Computed properties of NiBi2F8 (C2/m)

The starting structure is a calculated one from the Alexandria database (agm005996933).

Method
We optimised the atoms and lattice with plane-wave r2SCAN+rVV10 in our DFT code, keeping the symmetry. We then ran the hybrid HSE06 (our DFT code) on the result.

Computing times, on virtual CPUs of a shared AMD EPYC server
Method | k-points | One run
r2SCAN+rVV10 (our DFT code) | 7×5×7 | 83 s on 2 CPUs
r2SCAN+rVV10 (VASP) | 7×5×7 | not given
r2SCAN+rVV10 (our DFT code, second run) | 7×5×7 | 54 s on 2 CPUs
HISS (our DFT code) | 4×3×4 | 1.8 min on 2 CPUs
HSE06 (our DFT code) | 4×3×4 | 2.2 min on 2 CPUs
PBEsol+DMFT (w2dynamics) | 10×6×10 | not given
One run is the wall time to compute the 11-atom cell from scratch, at fixed geometry with those k-points, plus any analysis of its bands, orbitals and charges, which differs between methods. Semilocal runs correct the energies, forces and stresses of HISS (our DFT code) and HSE06 (our DFT code) for a coarse k-mesh, and a single run's time leaves them out. DMFT's k-points and times are for primitive cells, which can have fewer atoms, and one run covers its bands and all the iterations of its loop.

Spin-orbit coupling is left out of the properties listed below, though the crystal holds Bi. The HSE06 k-mesh is coarse, which can put its gap about 0.05 eV off. Bulk NiBi2F8 was computed with parallel spins. At its relaxed geometry under rVV10, the lower of two antiparallel starts ends about 15 meV per magnetic atom lower, so the moment, gap and stability given are not the ground state's. A review of the runs doubts the band gap from HISS (our DFT code), as the k-points may have missed a band edge, or a crossing of bands.

Properties
Method | Band gap (eV) | Formation energy (eV/atom) | Spin moment per atom (μB) | Volume per atom (Å³)
r2SCAN+rVV10 | 2.67 | −2.446 | 0.18 | 12.61
HSE06 | 5.25 | n/a | 0.18 | n/a

In r2SCAN+rVV10 the valence edge is mainly Ni d and F p; the conduction edge is mainly Ni d. BEEF-vdW typically makes a semiconductor's gap 0.9 eV too narrow. BEEF-vdW in the program VASP disagrees on the band gap, giving 1.21 eV. rVV10 in our DFT code disagrees on the band gap, giving 1.22 eV. Dynamical mean-field theory (PBEsol+DMFT in w2dynamics; U = 8.9 eV and J = 0.93 eV on Ni d; a static U of 12 eV on F p) describes the paramagnet at 600 K. Such results depend on U and J, and a gap is typically 0.6 eV off. The paramagnet is an insulator, whose states are 48% Ni d just below the gap and 76% just above. It has a gap of about 6.3 eV and unscreened d moments of up to 1.9 μB.

Stability
At 0 K, rVV10 in our DFT code finds no imaginary vibration at the zone centre.

Structure
The crystal is monoclinic (C2/m). Its primitive cell in JSON:
{"lattice_angstrom": [[0.0, 3.5863, 0.0], [0.4375, 0.0, 5.7693], [6.7509, -1.7931, 0.5944]], "species": ["F", "F", "F", "F", "F", "F", "F", "F", "Ni", "Bi", "Bi"], "fractional": [[0.0953, 0.4937, 0.1907], [0.9047, 0.5063, 0.8093], [0.1449, 0.0144, 0.2897], [0.8551, 0.9856, 0.7103], [0.2868, 0.3322, 0.5736], [0.7132, 0.6678, 0.4264], [0.4926, 0.794, 0.9852], [0.5074, 0.206, 0.0148], [0.0, 0.0, 0.0], [0.3339, 0.6932, 0.6678], [0.6661, 0.3068, 0.3322]]}